Relaxed structures: AgCuZnSiTe4

In AgCuZnSiTe4, every Cu atom was replaced by Na, In or Au. Each began in the structure of AgCuZnSiTe4, and the atoms and the lattice relaxed within its symmetry.

AgCuZnSiTe4 (I-4), relaxed in PBEsol (VASP):
{"group": "I-4", "cell": {"a": 6.037, "c": 12.08}, "sites": [["Ag", "2a", 0, 0, 0], ["Cu", "2b", 0, 0, 0.5], ["Si", "2c", 0, 0.5, 0.25], ["Te", "8g", 0.2296, 0.2458, 0.3749], ["Zn", "2d", 0, 0.5, 0.75]]}

AgCuZnSiTe4 (I-4), relaxed in SCAN+rVV10 (VASP):
{"group": "I-4", "cell": {"a": 6.019, "c": 12.111}, "sites": [["Ag", "2a", 0, 0, 0], ["Cu", "2b", 0, 0, 0.5], ["Si", "2c", 0, 0.5, 0.25], ["Te", "8g", 0.2288, 0.246, 0.3747], ["Zn", "2d", 0, 0.5, 0.75]]}

AgCuZnSiTe4 (I-4), relaxed in CAM-B3LYP (VASP):
{"group": "I-4", "cell": {"a": 6.086, "c": 12.46}, "sites": [["Ag", "2a", 0, 0, 0], ["Cu", "2b", 0, 0, 0.5], ["Si", "2c", 0, 0.5, 0.25], ["Te", "8g", 0.2269, 0.25, 0.3705], ["Zn", "2d", 0, 0.5, 0.75]]}

AgCuZnSiTe4 (I-4), relaxed in AM05 (SIESTA):
{"group": "I-4", "cell": {"a": 6.097, "c": 12.243}, "sites": [["Ag", "2a", 0, 0, 0], ["Cu", "2b", 0, 0, 0.5], ["Si", "2c", 0, 0.5, 0.25], ["Te", "8g", 0.2285, 0.2473, 0.3741], ["Zn", "2d", 0, 0.5, 0.75]]}

AgNaZnSiTe4 (I-4), relaxed in SCAN+rVV10 (VASP):
{"group": "I-4", "cell": {"a": 5.999, "c": 13.648}, "sites": [["Ag", "2a", 0, 0, 0], ["Na", "2b", 0, 0, 0.5], ["Si", "2c", 0, 0.5, 0.25], ["Te", "8g", 0.2292, 0.7502, 0.1396], ["Zn", "2d", 0, 0.5, 0.75]]}

AgNaZnSiTe4 (I-4), relaxed in HSE06 (VASP):
{"group": "I-4", "cell": {"a": 6.053, "c": 13.851}, "sites": [["Ag", "2a", 0, 0, 0], ["Na", "2b", 0, 0, 0.5], ["Si", "2c", 0, 0.5, 0.25], ["Te", "8g", 0.2273, 0.7467, 0.1414], ["Zn", "2d", 0, 0.5, 0.75]]}

AgInZnSiTe4 (I-4), unstable to distortion according to a learned potential, relaxed in SCAN+rVV10 (VASP):
{"group": "I-4", "cell": {"a": 6.495, "c": 12.276}, "sites": [["Ag", "2a", 0, 0, 0], ["In", "2b", 0, 0, 0.5], ["Si", "2c", 0, 0.5, 0.25], ["Te", "8g", 0.2338, 0.2615, 0.8711], ["Zn", "2d", 0, 0.5, 0.75]]}

AgInZnSiTe4 (I-4), unstable to distortion according to a learned potential, relaxed in HSE06 (VASP):
{"group": "I-4", "cell": {"a": 6.522, "c": 12.576}, "sites": [["Ag", "2a", 0, 0, 0], ["In", "2b", 0, 0, 0.5], ["Si", "2c", 0, 0.5, 0.25], ["Te", "8g", 0.237, 0.7384, 0.6285], ["Zn", "2d", 0, 0.5, 0.75]]}

AgAuZnSiTe4 (I-4), relaxed in PBEsol (VASP):
{"group": "I-4", "cell": {"a": 6.089, "c": 12.488}, "sites": [["Ag", "2a", 0, 0, 0], ["Au", "2b", 0, 0, 0.5], ["Si", "2c", 0, 0.5, 0.25], ["Te", "8g", 0.2402, 0.2567, 0.3697], ["Zn", "2d", 0, 0.5, 0.75]]}

AgAuZnSiTe4 (I-4), relaxed in SCAN+rVV10 (VASP):
{"group": "I-4", "cell": {"a": 6.073, "c": 12.403}, "sites": [["Ag", "2a", 0, 0, 0], ["Au", "2b", 0, 0, 0.5], ["Si", "2c", 0, 0.5, 0.25], ["Te", "8g", 0.2382, 0.255, 0.3704], ["Zn", "2d", 0, 0.5, 0.75]]}

AgAuZnSiTe4 (I-4), relaxed in CAM-B3LYP (VASP):
{"group": "I-4", "cell": {"a": 6.124, "c": 12.842}, "sites": [["Ag", "2a", 0, 0, 0], ["Au", "2b", 0, 0, 0.5], ["Si", "2c", 0, 0.5, 0.25], ["Te", "8g", 0.236, 0.2598, 0.3659], ["Zn", "2d", 0, 0.5, 0.75]]}

AgAuZnSiTe4 (I-4), relaxed in AM05 (SIESTA):
{"group": "I-4", "cell": {"a": 6.126, "c": 12.778}, "sites": [["Ag", "2a", 0, 0, 0], ["Au", "2b", 0, 0, 0.5], ["Si", "2c", 0, 0.5, 0.25], ["Te", "8g", 0.2397, 0.2585, 0.3684], ["Zn", "2d", 0, 0.5, 0.75]]}

AgNaZnSiTe4 (I-4), held on the lattice of AgCuZnSiTe4, relaxed in PBEsol (VASP):
{"group": "I-4", "cell": {"a": 6.037, "c": 12.08}, "sites": [["Ag", "2a", 0, 0, 0], ["Na", "2b", 0, 0, 0.5], ["Si", "2c", 0, 0.5, 0.25], ["Te", "8g", 0.2331, 0.7501, 0.1357], ["Zn", "2d", 0, 0.5, 0.75]]}

AgNaZnSiTe4 (I-4), held on the lattice of AgCuZnSiTe4, relaxed in SCAN+rVV10 (VASP):
{"group": "I-4", "cell": {"a": 6.018, "c": 12.111}, "sites": [["Ag", "2a", 0, 0, 0], ["Na", "2b", 0, 0, 0.5], ["Si", "2c", 0, 0.5, 0.25], ["Te", "8g", 0.2332, 0.7493, 0.1355], ["Zn", "2d", 0, 0.5, 0.75]]}

AgNaZnSiTe4 (I-4), held on the lattice of AgCuZnSiTe4, relaxed in HSE06 (VASP):
{"group": "I-4", "cell": {"a": 6.072, "c": 12.353}, "sites": [["Ag", "2a", 0, 0, 0], ["Na", "2b", 0, 0, 0.5], ["Si", "2c", 0, 0.5, 0.25], ["Te", "8g", 0.2311, 0.746, 0.137], ["Zn", "2d", 0, 0.5, 0.75]]}
